Relaxed structures: Ba2ZnO3

In Ba2ZnO3, one Ba atom in 8 (site 1 of 2) was replaced by Y or Cs. All runs used one cell of 24 atoms, in which the atoms and the lattice relaxed.

Y substituting for Ba (site 1 of 2) in Ba2ZnO3 (C2/c), 1 in 8, spin-polarized, relaxed in r2SCAN:
24
Lattice="-5.8661 -0.0226 -0.0417 -2.9119 5.6296 -0.0154 0.7118 -0.009 -12.3756" pbc="T T T"
O -6.83 4.56 -11.938
Ba -3.687 4.428 -11.499
O -3.399 1.907 -10.608
Ba -0.786 2.318 -10.413
Zn -3.745 -0.015 -10.257
O -5.239 4.43 -9.342
O -5.115 0.611 -8.899
Zn -3.887 5.473 -8.307
Y -3.787 2.328 -8.166
O -1.804 1.628 -7.839
Ba -6.876 4.445 -7.203
O -3.827 4.204 -6.78
O -4.253 1.137 -5.915
Ba -1.097 1.157 -5.346
O -6.668 3.679 -4.611
Ba -4.047 3.266 -4.361
Zn -6.967 5.607 -4.275
O -2.771 1.048 -3.185
O 0.171 0.003 -3.137
Zn -1.485 -0.004 -2.074
Ba -7.322 3.319 -1.947
O -4.714 3.713 -1.68
Ba -4.408 1.162 -0.923
O -1.339 1.141 -0.471

Y substituting for Ba (site 1 of 2) in Ba2ZnO3 (C2/c), 1 in 8, spin-polarized, relaxed in PBEsol:
24
Lattice="-5.8205 -0.0273 -0.0344 -2.8846 5.5822 -0.0083 0.7208 -0.0162 -12.248" pbc="T T T"
O -6.761 4.502 -11.825
Ba -3.641 4.383 -11.379
O -3.346 1.906 -10.447
Ba -0.759 2.281 -10.308
Zn -3.695 -0.031 -10.156
O -5.176 4.334 -9.225
O -5.076 0.561 -8.806
Zn -3.875 5.438 -8.202
Y -3.78 2.275 -8.044
O -1.759 1.674 -7.763
Ba -6.825 4.379 -7.113
O -3.765 4.167 -6.692
O -4.209 1.138 -5.891
Ba -1.074 1.144 -5.282
O -6.603 3.626 -4.559
Ba -4.011 3.239 -4.304
Zn -6.886 5.556 -4.233
O -2.75 1.076 -3.149
O -2.708 5.57 -3.124
Zn -1.477 -0.003 -2.05
Ba -7.264 3.291 -1.921
O -4.683 3.669 -1.652
Ba -4.381 1.151 -0.911
O -1.31 1.137 -0.451

Cs substituting for Ba (site 1 of 2) in Ba2ZnO3 (C2/c), 1 in 8, relaxed in r2SCAN:
24
Lattice="-5.8111 0.004 -0.0498 -2.9092 5.7581 -0.0267 0.6898 0.0034 -12.7328" pbc="T T T"
O -6.704 4.573 -12.332
Ba -3.767 4.521 -11.814
O -3.469 1.937 -11.287
Ba -0.859 2.334 -10.797
Zn -3.75 0.076 -10.744
O -2.47 5.532 -9.684
O -5.342 5.009 -9.596
Zn -1.066 0.1 -8.446
Cs -3.995 2.411 -8.377
O -1.145 2.006 -8.066
Ba -6.904 4.639 -7.4
O -3.871 4.839 -6.786
O -4.062 1.11 -5.771
Ba -1.076 1.253 -5.424
O -6.645 3.808 -4.705
Ba -4.009 3.449 -4.532
Zn -6.886 5.707 -4.272
O -2.687 1.001 -3.166
O -2.716 5.627 -3.152
Zn -4.367 5.67 -2.099
Ba -7.283 3.355 -1.978
O -4.66 3.754 -1.773
Ba -4.381 1.161 -1.018
O -1.35 1.068 -0.47

Cs substituting for Ba (site 1 of 2) in Ba2ZnO3 (C2/c), 1 in 8, relaxed in PBEsol:
24
Lattice="-5.7637 0.0071 -0.0383 -2.8886 5.7074 -0.0237 0.7083 0.0091 -12.6031" pbc="T T T"
O -6.632 4.543 -12.215
Ba -3.714 4.493 -11.687
O -3.383 1.943 -11.164
Ba -0.821 2.332 -10.685
Zn -3.69 0.089 -10.631
O -2.444 5.502 -9.591
O -5.297 4.918 -9.484
Zn -1.058 0.102 -8.354
Cs -3.966 2.389 -8.282
O -1.148 2.003 -7.974
Ba -6.855 4.602 -7.314
O -3.809 4.787 -6.699
O -4.018 1.11 -5.726
Ba -1.06 1.241 -5.361
O -6.563 3.764 -4.654
Ba -3.968 3.416 -4.473
Zn -6.817 5.659 -4.226
O -2.659 1.034 -3.126
O -2.692 5.554 -3.122
Zn -4.336 5.625 -2.064
Ba -7.222 3.332 -1.95
O -4.635 3.713 -1.74
Ba -4.344 1.157 -1.002
O -1.321 1.071 -0.443
